SrCa3Ge4O12 (Pm)

SrCa3Ge4O12 was derived from CaGeO3 (Pnma) by replacing 25% of the Ca by Sr in an ordered pattern.

We optimised the atoms and lattice with plane-wave PBEsol in GPAW, keeping the symmetry. We then ran the hybrid HSE06 (VASP) on the result. For comparison we relaxed it with the machine-learned potential MACE-MPA-0.

Computing times, on virtual CPUs of a shared Intel Xeon server
Method | k-points | One run
PBEsol (GPAW) | 4×3×4 | 6.6 min on 4 CPUs
r2SCAN (VASP) | 4×3×4 | not given
HSE06 (VASP) | 2×2×2 | not given
MACE-MPA-0 | n/a | under 1 s on 1 CPU
One run is the wall time to compute the 20-atom cell from scratch, at fixed geometry with those k-points, plus any analysis of its bands, orbitals and charges, which differs between methods.

data_SrCa3Ge4O12
_symmetry_space_group_name_H-M 'Pm'
_symmetry_Int_Tables_number 6
_cell_length_a 5.316
_cell_length_b 7.521
_cell_length_c 5.329
_cell_angle_alpha 90
_cell_angle_beta 90
_cell_angle_gamma 90
loop_
_atom_site_label
_atom_site_fract_x
_atom_site_fract_y
_atom_site_fract_z
O1 0.5689 0.5 0.5016
O2 0.4319 0 0.5073
O3 0.0704 0 0.0205
O4 0.9503 0.5 0.9824
O5 0.7145 0.2125 0.2155
O6 0.2793 0.274 0.7787
O7 0.2104 0.285 0.2885
O8 0.7824 0.2121 0.718
Sr1 0.4951 0.5 0.0227
Ca1 0.5065 0 0.9611
Ca2 0.9954 0 0.4686
Ca3 0.0082 0.5 0.5363
Ge1 0.0006 0.2475 0.001
Ge2 0.4994 0.2478 0.498

Property | Method and value
Band gap (eV) | PBEsol gives 1.91, HSE06 gives 3.47
Formation energy (eV/atom) | PBEsol gives −2.338, MACE-MPA-0 gives −2.367
Volume per atom (Å³) | PBEsol gives 10.65, MACE-MPA-0 gives 10.97
Bulk modulus (GPa) | MACE-MPA-0 gives 161

In PBEsol the gap is indirect; the valence edge is mainly O p; the conduction edge is mainly Ge s and O p.

At 0 K, MACE-MPA-0 finds no imaginary vibration in a supercell of 80 atoms. Its PBEsol energy of mixing from CaGeO3 and SrGeO3 in the Pnma structure is +10 meV/atom.